Crystal record: Mn4TiVO8 (P1)

The starting structure is that of VMn5O8 (C2/m), with the Mn on one of its sites replaced by Ti.

Method
VASP relaxed the atoms and the lattice in PBE+U, with PBE PAW potentials (O, Ti_pv, V_pv, Mn_pv), a 520 eV cutoff, Gaussian smearing of 0.05 eV, U = 3.25 eV on V d, U = 3.9 eV on Mn d and 4×4×4 k-points along the computed cell's own vectors. r2SCAN was run once at that geometry, with no U, from the same starting spins. The spins are collinear and spin–orbit coupling is left out, so no moment has an orbital part. An atom's moment is the part within a sphere round it, so the atoms' moments needn't add up to the cell's. In a test, such moments on V to Ni lay typically 0.2 to 0.4 μB from measured ordered moments. In a test, a search of spin orders like the one below ended with antiparallel spins for three in four known antiferromagnets, and with parallel ones for seven in eight ferromagnets.

Computing times, on virtual CPUs of a shared Intel Xeon server
Method | k-points | Work | Runs | Total CPU time
PBE+U (VASP) | 4×4×4 | 1 cell of 28 atoms, relaxed | 17 | 32 h
r2SCAN (VASP) | 4×4×4 | 1 cell of 28 atoms, fixed geometry | 1 | 5.4 h
A total includes any relaxation, mostly from another method's geometry, and further runs for band edges, spin states, other properties or references, whose cells and meshes can differ.

The PBE+U formation energy is against the pure elements, each relaxed by the same method but with no U on V or Mn. It includes the fitted corrections of Wang et al. (2021) that the Materials Project uses: −0.687 eV for each O, −1.700 eV for each V and −1.668 eV for each Mn. In a test on known compounds, such values lay typically 0.05 eV per atom from measured enthalpies, and over 0.18 in one case of ten. It doesn't show whether the crystal is stable against other compounds.

Structure
The crystal is triclinic (P1). Its 28-atom cell in fractional coordinates:
a, b, c = 10.37, 10.32, 5.507 Å; α, β, γ = 99.71°, 99.79°, 35.52°
O 0.9127 0.4445 0.6631
O 0.441 0.9176 0.6634
O 0.0707 0.573 0.323
O 0.5725 0.0662 0.3334
O 0.7664 0.3547 0.8952
O 0.3538 0.7677 0.8949
O 0.2361 0.6418 0.1088
O 0.6445 0.2325 0.1094
O 0.4275 0.4226 0.5662
O 0.5689 0.5699 0.4256
O 0.9434 0.9368 0.6567
O 0.058 0.0578 0.3528
O 0.1807 0.1902 0.1325
O 0.8243 0.8043 0.8808
O 0.6851 0.6939 0.116
O 0.3175 0.3114 0.8873
Ti 0.632 0.6338 0.7585
Ti 0.3637 0.3751 0.2238
V 0.2093 0.2146 0.8301
V 0.7825 0.7917 0.1677
Mn 0.2415 0.7603 0.507
Mn 0.7661 0.2331 0.5024
Mn 0.3714 0.8992 0.2759
Mn 0.8918 0.3793 0.275
Mn 0.6258 0.1043 0.7243
Mn 0.1098 0.6204 0.7168
Mn 0.0006 0.0024 0.0017
Mn 0.5025 0.5007 0.0077

Spin moments in μB, in the same order of atoms:
PBE+U: 0.00 −0.02 0.01 0.03 0.04 0.04 0.04 0.04 −0.02 −0.03 0.02 0.02 −0.01 0.03 0.01 −0.01 0.08 0.00 1.83 −1.00 4.60 −4.60 −4.58 4.58 4.59 −4.58 4.58 −3.84
r2SCAN: 0.01 −0.04 0.00 0.04 0.02 0.03 0.02 0.02 −0.03 −0.04 0.03 0.03 −0.01 0.03 0.01 −0.01 0.13 −0.01 1.72 −0.99 4.50 −4.49 −4.46 4.48 4.49 −4.46 4.48 −3.69

Results
Net spin moment of the 28-atom cell: PBE+U gives 2.00 μB, r2SCAN gives 1.99 μB
Formation energy: PBE+U gives −2.372 eV/atom
Volume: PBE+U gives 12.03 Å³ per atom

In PBE+U the state given has antiparallel spins that don't cancel, and a gap at the computed k-points. Its spins started with sizes of 3 μB on V and 5 μB on Mn. The crystal was first relaxed from a start with parallel spins, and two other patterns of signs were then tried at that geometry. The lower lay 16 meV per atom of Mn or V below the first state, so it was relaxed in its turn and is the one given. The first had parallel spins, with a net moment of 42.00 μB for this cell. An order that wasn't tried may lie lower. The relaxation kept the symmetry of the atoms and their starting spins. Any distortions of under 0.02 Å were then averaged out. The crystal started in the space group C2/m and ended in P1. That change may belong to this one state at 0 K, and need not be seen in a sample.